Relaxed structures: AuGa

In AuGa, every Au atom was replaced by Al, Ru or Cd. Each began in the structure of AuGa, and the atoms and the lattice relaxed within its symmetry.

AuGa (Pnma), relaxed in PBE (SIESTA):
{"group": "Pnma", "cell": {"a": 6.163, "b": 3.745, "c": 6.454}, "sites": [["Au", "4c", 0.0092, 0.25, 0.8128], ["Ga", "4c", 0.1804, 0.25, 0.4206]]}

AlGa (Pnma), relaxed in r2SCAN (VASP):
{"group": "Pnma", "cell": {"a": 5.566, "b": 3.866, "c": 6.613}, "sites": [["Al", "4c", 0.0157, 0.25, 0.8191], ["Ga", "4c", 0.1559, 0.25, 0.4257]]}

AlGa (Pnma), relaxed in PBEsol (VASP):
{"group": "Pnma", "cell": {"a": 5.59, "b": 3.863, "c": 6.556}, "sites": [["Al", "4c", 0.0199, 0.25, 0.8262], ["Ga", "4c", 0.1507, 0.25, 0.4218]]}

AlGa (Pnma), relaxed in PBE (SIESTA):
{"group": "Pnma", "cell": {"a": 5.683, "b": 3.946, "c": 6.629}, "sites": [["Al", "4c", 0.0176, 0.25, 0.8245], ["Ga", "4c", 0.155, 0.25, 0.4183]]}

RuGa (Pnma), unstable to distortion according to a learned potential, relaxed in r2SCAN (VASP):
{"group": "Pnma", "cell": {"a": 6.077, "b": 2.98, "c": 6.494}, "sites": [["Ga", "4c", 0.176, 0.25, 0.4445], ["Ru", "4c", 0.0097, 0.25, 0.8252]]}

RuGa (Pnma), unstable to distortion according to a learned potential, relaxed in PBEsol (VASP):
{"group": "Pnma", "cell": {"a": 6.133, "b": 2.917, "c": 6.468}, "sites": [["Ga", "4c", 0.1778, 0.25, 0.4482], ["Ru", "4c", 0.0087, 0.25, 0.8251]]}

RuGa (Pnma), unstable to distortion according to a learned potential, relaxed in PBE (SIESTA):
{"group": "Pnma", "cell": {"a": 6.283, "b": 2.959, "c": 6.558}, "sites": [["Ga", "4c", 0.1789, 0.25, 0.4481], ["Ru", "4c", 0.0082, 0.25, 0.8254]]}

CdGa (Pnma), relaxed in r2SCAN (VASP) (doubtful):
{"group": "Pnma", "cell": {"a": 5.758, "b": 4.125, "c": 7.092}, "sites": [["Cd", "4c", 0.0251, 0.25, 0.8395], ["Ga", "4c", 0.1196, 0.25, 0.4329]]}

CdGa (Pnma), relaxed in PBEsol (VASP):
{"group": "Pnma", "cell": {"a": 5.619, "b": 4.216, "c": 6.884}, "sites": [["Cd", "4c", 0.031, 0.25, 0.8459], ["Ga", "4c", 0.1135, 0.25, 0.4129]]}

RuGa (Pnma), held on the lattice of AuGa, relaxed in r2SCAN (VASP):
{"group": "Pnma", "cell": {"a": 6.087, "b": 3.664, "c": 6.363}, "sites": [["Ga", "4c", 0.1869, 0.25, 0.4127], ["Ru", "4c", 0.0132, 0.25, 0.8197]]}

RuGa (Pnma), held on the lattice of AuGa, relaxed in PBEsol (VASP):
{"group": "Pnma", "cell": {"a": 6.054, "b": 3.633, "c": 6.317}, "sites": [["Ga", "4c", 0.182, 0.25, 0.4136], ["Ru", "4c", 0.0156, 0.25, 0.8242]]}

RuGa (Pnma), held on the lattice of AuGa, relaxed in PBE (SIESTA):
{"group": "Pnma", "cell": {"a": 6.163, "b": 3.747, "c": 6.451}, "sites": [["Ga", "4c", 0.1854, 0.25, 0.4078], ["Ru", "4c", 0.0144, 0.25, 0.8247]]}
